Relaxed structures: HfZrO4

In HfZrO4, one O atom in 16 (next to 2 Hf) was replaced by N or F. All runs used one cell of 24 atoms, in which the atoms and the lattice relaxed.

N substituting for O (next to 2 Hf) in HfZrO4 (P-4m2), 1 in 16, spin-polarized, relaxed in PBE (Quantum ESPRESSO):
24
Lattice="-7.2254 0 0 0 0 -7.3205 -3.6127 -5.2275 3.6603" pbc="T T T"
O -7.222 -1.603 -5.469
O -3.616 -1.603 -5.469
Hf -9.032 -2.629 -5.444
O -9.032 -3.69 -3.66
O -5.419 -3.568 -3.66
O -1.806 -1.052 -3.66
O -5.419 -0.889 -3.66
O -7.174 -4.218 -1.857
O -3.664 -4.218 -1.857
Hf -9.032 -2.629 -1.877
O -7.222 -1.603 -1.852
O -3.616 -1.603 -1.852
Hf -5.419 -2.624 -1.821
Zr -7.19 -5.189 0
Zr -3.648 -5.189 0
N -9.032 -3.565 0
O -5.419 -3.645 0
O -5.419 -1.063 0
O -1.806 -1.055 0
Zr -7.221 -0.019 0
Zr -3.617 -0.019 0
Hf -5.419 -2.624 1.821
O -7.174 -4.218 1.857
O -3.664 -4.218 1.857

F substituting for O (next to 2 Hf) in HfZrO4 (P-4m2), 1 in 16, spin-polarized, relaxed in PBE (Quantum ESPRESSO):
24
Lattice="-7.2418 0 0 0 0 -7.2608 -3.6209 -5.2508 3.6304" pbc="T T T"
O -7.241 -1.592 -5.456
O -3.621 -1.592 -5.456
Hf -1.81 -2.607 -5.341
Zr -7.238 -5.248 -3.63
Zr -3.624 -5.248 -3.63
O -9.052 -3.711 -3.63
O -5.431 -3.615 -3.63
O -1.81 -1.216 -3.63
O -5.431 -0.947 -3.63
Zr -3.557 -0.045 -3.63
Zr -0.064 -0.045 -3.63
Hf -1.81 -2.607 -1.919
O -7.333 -4.189 -1.798
O -3.529 -4.189 -1.798
Hf -5.431 -2.604 -1.795
O -7.241 -1.592 -1.805
O -3.621 -1.592 -1.805
O -5.431 -3.71 0
F -9.052 -3.56 0
O -5.431 -1.082 0
O -1.81 -1.036 0
O -7.333 -4.189 1.798
O -3.529 -4.189 1.798
Hf -5.431 -2.604 1.795
